Sr2MnS3O9 (P-1)

The starting structure is that of Sr2CuSe3O9 (P-1), with Cu replaced by Mn, and Se replaced by S.

Method
VASP relaxed the atoms and the lattice in PBE+U, with PBE PAW potentials (O, S, Mn_pv, Sr_sv), a 520 eV cutoff, Gaussian smearing of 0.05 eV, U = 3.9 eV on Mn d and 3×3×3 k-points along the computed cell's own vectors. r2SCAN was run once at that geometry, with no U, from the same starting spins. The spins are collinear and spin–orbit coupling is left out, so no moment has an orbital part. An atom's moment is the part within a sphere round it, so the atoms' moments needn't add up to the cell's. In a test, such moments on V to Ni lay typically 0.2 to 0.4 μB from measured ordered moments. In a test, a search of spin orders like the one below ended with antiparallel spins for three in four known antiferromagnets, and with parallel ones for seven in eight ferromagnets.

Computing times, on virtual CPUs of a shared server
Method | k-points | Work | Runs | Total CPU time
PBE+U (VASP) | 3×3×3 | 1 cell of 30 atoms, relaxed | 3 | 2.3 h
r2SCAN (VASP) | 3×3×3 | 1 cell of 30 atoms, fixed geometry | 1 | 89 min
A total includes any relaxation, mostly from another method's geometry, and further runs for band edges, spin states, other properties or references, whose cells and meshes can differ.

The PBE+U formation energy is against the pure elements, each relaxed by the same method but with no U on Mn. It includes the fitted corrections of Wang et al. (2021) that the Materials Project uses: −0.687 eV for each O and −1.668 eV for each Mn. In a test on known compounds, such values lay typically 0.05 eV per atom from measured enthalpies, and over 0.18 in one case of ten. It doesn't show whether the crystal is stable against other compounds.

Results
Property | Method and value
Net spin moment of the 30-atom cell | PBE+U gives 10.00 μB, r2SCAN gives 10.00 μB
Formation energy | PBE+U gives −2.352 eV/atom
Volume | PBE+U gives 15.62 Å³ per atom

In PBE+U the state given has parallel spins, and a gap at the computed k-points. Its spins started with sizes of 5 μB on Mn. The crystal was first relaxed from a start with parallel spins, and one other pattern of signs was then tried at that geometry. The first state is the one given. The other had antiparallel spins that cancel, and lay within 1 meV per atom of Mn of it, above or below. So small a difference leaves the true order open. The relaxation kept the symmetry of the atoms and their starting spins. Any distortions of under 0.02 Å were then averaged out.

Structure
The crystal is triclinic, P-1 (No. 2), with a = 7.596 Å, b = 7.761 Å, c = 8.705 Å, α = 105.7°, β = 106.4°, γ = 93.6°. These and the sites are of the conventional cell, and the computed one has 30 atoms.

Element | Site | Position | Spin moment in PBE+U (μB) | Spin moment in r2SCAN (μB)
O | 2i | 0.1963, 0.6363, 0.4041 | 0.02 | 0.02
O | 2i | 0.2409, 0.4320, 0.5840 | 0.02 | 0.03
O | 2i | 0.5259, 0.3095, 0.3549 | 0.00 | 0.00
O | 2i | 0.0670, 0.8158, 0.1485 | 0.01 | 0.02
O | 2i | 0.8471, 0.4083, 0.0621 | 0.02 | 0.03
O | 2i | 0.1181, 0.2582, 0.1502 | 0.00 | 0.00
O | 2i | 0.5040, 0.1271, 0.6819 | 0.00 | 0.00
O | 2i | 0.1720, 0.0807, 0.6406 | 0.01 | 0.02
O | 2i | 0.6244, 0.6976, 0.1060 | 0.01 | 0.02
S | 2i | 0.9177, 0.2205, 0.0319 | 0.01 | 0.01
S | 2i | 0.2617, 0.6368, 0.5903 | 0.01 | 0.01
S | 2i | 0.3630, 0.1051, 0.7783 | 0.01 | 0.01
Mn | 2i | 0.0812, 0.3457, 0.7378 | 4.63 | 4.56
Sr | 2i | 0.3732, 0.5171, 0.1882 | 0.00 | 0.00
Sr | 2i | 0.2624, 0.1038, 0.3736 | 0.00 | 0.00